Relaxed structures: NiAl2O4

The amount of As in NiAl2O4 was varied, by putting it in place of one Al atom in cells of 56 and 14 atoms. In each cell the atoms and the lattice relaxed.

NiAl2O4 (Fd-3m), spin-polarized, relaxed in r2SCAN (our DFT code):
{"group": "Fd-3m", "origin": 2, "cell": {"a": 8.066}, "sites": [["Al", "16d", 0, 0, 0.5], ["Ni", "8a", 0.125, 0.125, 0.125], ["O", "32e", 0.0141, 0.0141, 0.7359]]}

NiAl2O4 (Fd-3m), spin-polarized, relaxed in AM05 (Quantum ESPRESSO):
{"group": "Fd-3m", "origin": 2, "cell": {"a": 8.091}, "sites": [["Al", "16d", 0, 0, 0.5], ["Ni", "8a", 0.125, 0.125, 0.125], ["O", "32e", 0.0137, 0.0137, 0.7363]]}

NiAl2O4 (Fd-3m), spin-polarized, relaxed in r2SCAN+rVV10 (our DFT code):
{"group": "Fd-3m", "origin": 2, "cell": {"a": 8.049}, "sites": [["Al", "16d", 0, 0, 0.5], ["Ni", "8a", 0.125, 0.125, 0.125], ["O", "32e", 0.014, 0.014, 0.736]]}

NiAl2O4 (Fd-3m), spin-polarized, relaxed in vdW-DF2 (SIESTA):
{"group": "Fd-3m", "origin": 2, "cell": {"a": 8.316}, "sites": [["Al", "16d", 0, 0, 0.5], ["Ni", "8a", 0.125, 0.125, 0.125], ["O", "32e", 0.0146, 0.0146, 0.7354]]}

As substituting for Al in NiAl2O4 (Fd-3m), 6.25% As, spin-polarized, relaxed in r2SCAN (our DFT code):
{"group": "R-3m", "cell": {"a": 11.357, "c": 14.408}, "sites": [["Al", "9e", 0, 0.5, 0], ["Al", "18g", 0, 0.2499, 0.5], ["Al", "18h", 0.0838, 0.1676, 0.1726], ["As", "3a", 0, 0, 0], ["Ni", "6c", 0, 0, 0.3739], ["Ni", "18h", 0.0003, 0.5002, 0.6302], ["O", "6c", 0, 0, 0.2374], ["O", "18h", 0.0011, 0.5005, 0.7679], ["O", "18h", 0.0792, 0.1585, 0.899], ["O", "18h", 0.0922, 0.1844, 0.4225], ["O", "36i", 0.0182, 0.2604, 0.2476]]}

As substituting for Al in NiAl2O4 (Fd-3m), 6.25% As, spin-polarized, relaxed in PBEsol (our DFT code):
{"group": "R-3m", "cell": {"a": 11.399, "c": 14.219}, "sites": [["Al", "9e", 0, 0.5, 0], ["Al", "18g", 0, 0.25, 0.5], ["Al", "18h", 0.0841, 0.1681, 0.1719], ["As", "3a", 0, 0, 0], ["Ni", "6c", 0, 0, 0.3759], ["Ni", "18h", 0.0008, 0.5004, 0.3717], ["O", "6c", 0, 0, 0.2388], ["O", "18h", 0.0007, 0.5003, 0.7662], ["O", "18h", 0.0785, 0.157, 0.902], ["O", "18h", 0.0922, 0.1845, 0.4216], ["O", "36i", 0.0184, 0.2606, 0.2472]]}

As substituting for Al in NiAl2O4 (Fd-3m), 6.25% As, spin-polarized, relaxed in r2SCAN+rVV10 (our DFT code):
{"group": "R-3m", "cell": {"a": 11.33, "c": 14.385}, "sites": [["Al", "9e", 0, 0.5, 0], ["Al", "18g", 0, 0.2499, 0.5], ["Al", "18h", 0.0838, 0.1676, 0.1726], ["As", "3a", 0, 0, 0], ["Ni", "6c", 0, 0, 0.3735], ["Ni", "18h", 0.0004, 0.5002, 0.6304], ["O", "6c", 0, 0, 0.2374], ["O", "18h", 0.0011, 0.5006, 0.7678], ["O", "18h", 0.0793, 0.1587, 0.899], ["O", "18h", 0.0921, 0.1843, 0.4225], ["O", "36i", 0.018, 0.2604, 0.2476]]}

As substituting for Al in NiAl2O4 (Fd-3m), 6.25% As, spin-polarized, relaxed in HSE06 (our DFT code):
{"group": "R-3m", "cell": {"a": 11.373, "c": 14.388}, "sites": [["Al", "9e", 0, 0.5, 0], ["Al", "18g", 0, 0.2498, 0.5], ["Al", "18h", 0.0838, 0.1675, 0.1724], ["As", "3a", 0, 0, 0], ["Ni", "6c", 0, 0, 0.375], ["Ni", "18h", 0.0002, 0.5001, 0.3713], ["O", "6c", 0, 0, 0.2374], ["O", "18h", 0.0011, 0.5005, 0.7678], ["O", "18h", 0.0788, 0.1575, 0.8994], ["O", "18h", 0.0923, 0.1846, 0.4225], ["O", "36i", 0.0186, 0.2606, 0.2476]]}

As substituting for Al in NiAl2O4 (Fd-3m), 6.25% As, spin-polarized, relaxed in HISS (our DFT code):
{"group": "R-3m", "cell": {"a": 11.332, "c": 14.32}, "sites": [["Al", "9e", 0, 0.5, 0], ["Al", "18g", 0, 0.2499, 0.5], ["Al", "18h", 0.0838, 0.1675, 0.1725], ["As", "3a", 0, 0, 0], ["Ni", "6c", 0, 0, 0.3754], ["Ni", "18h", 0.0003, 0.5001, 0.3716], ["O", "6c", 0, 0, 0.2375], ["O", "18h", 0.0012, 0.5006, 0.7677], ["O", "18h", 0.0786, 0.1572, 0.8994], ["O", "18h", 0.0924, 0.1847, 0.4225], ["O", "36i", 0.0187, 0.2606, 0.2476]]}

As substituting for Al in NiAl2O4 (Fd-3m), 25% As, spin-polarized, relaxed in r2SCAN (our DFT code):
{"group": "R-3m", "cell": {"a": 5.719, "c": 14.96}, "sites": [["Al", "9e", 0, 0.5, 0], ["As", "3b", 0, 0, 0.5], ["Ni", "6c", 0, 0, 0.1283], ["O", "6c", 0, 0, 0.2659], ["O", "18h", 0.0208, 0.5104, 0.2635]]}

As substituting for Al in NiAl2O4 (Fd-3m), 25% As, spin-polarized, relaxed in PBEsol (our DFT code):
{"group": "R-3m", "cell": {"a": 5.717, "c": 14.714}, "sites": [["Al", "9e", 0, 0.5, 0], ["As", "3b", 0, 0, 0.5], ["Ni", "6c", 0, 0, 0.132], ["O", "6c", 0, 0, 0.2676], ["O", "18h", 0.0232, 0.5116, 0.26]]}

As substituting for Al in NiAl2O4 (Fd-3m), 25% As, spin-polarized, relaxed in AM05 (Quantum ESPRESSO):
{"group": "R-3m", "cell": {"a": 5.746, "c": 14.694}, "sites": [["Al", "9e", 0, 0.5, 0], ["As", "3b", 0, 0, 0.5], ["Ni", "6c", 0, 0, 0.1313], ["O", "6c", 0, 0, 0.267], ["O", "18h", 0.0238, 0.5119, 0.2599]]}

As substituting for Al in NiAl2O4 (Fd-3m), 25% As, spin-polarized, relaxed in r2SCAN+rVV10 (our DFT code):
{"group": "R-3m", "cell": {"a": 5.703, "c": 14.93}, "sites": [["Al", "9e", 0, 0.5, 0], ["As", "3b", 0, 0, 0.5], ["Ni", "6c", 0, 0, 0.1289], ["O", "6c", 0, 0, 0.2658], ["O", "18h", 0.0203, 0.5101, 0.2635]]}

As substituting for Al in NiAl2O4 (Fd-3m), 25% As, spin-polarized, relaxed in HSE06 (our DFT code):
{"group": "R-3m", "cell": {"a": 5.727, "c": 14.951}, "sites": [["Al", "9e", 0, 0.5, 0], ["As", "3b", 0, 0, 0.5], ["Ni", "6c", 0, 0, 0.1264], ["O", "6c", 0, 0, 0.2656], ["O", "18h", 0.0226, 0.5113, 0.2634]]}

As substituting for Al in NiAl2O4 (Fd-3m), 25% As, spin-polarized, relaxed in HISS (our DFT code):
{"group": "R-3m", "cell": {"a": 5.705, "c": 14.887}, "sites": [["Al", "9e", 0, 0.5, 0], ["As", "3b", 0, 0, 0.5], ["Ni", "6c", 0, 0, 0.126], ["O", "6c", 0, 0, 0.2653], ["O", "18h", 0.0233, 0.5117, 0.2635]]}

As substituting for Al in NiAl2O4 (Fd-3m), 25% As, spin-polarized, relaxed in vdW-DF2 (SIESTA):
{"group": "R-3m", "cell": {"a": 5.914, "c": 15.363}, "sites": [["Al", "9e", 0, 0.5, 0], ["As", "3b", 0, 0, 0.5], ["Ni", "6c", 0, 0, 0.1277], ["O", "6c", 0, 0, 0.2672], ["O", "18h", 0.0214, 0.5107, 0.2633]]}
